Relaxed structures: SrAg2Se2

In SrAg2Se2, every Ag atom was replaced by Li, Cu or Au. Each began in the structure of SrAg2Se2, and the atoms and the lattice relaxed within its symmetry.

SrAg2Se2 (C2/c), relaxed in PBEsol:
{"group": "C2/c", "cell": {"a": 5.041, "b": 15.627, "c": 6.119, "beta": 91.54}, "sites": [["Ag", "8f", 0.2383, 0.4633, 0.3787], ["Se", "4e", 0, 0.0955, 0.25], ["Se", "4e", 0, 0.3232, 0.25], ["Sr", "4e", 0, 0.2958, 0.75]]}
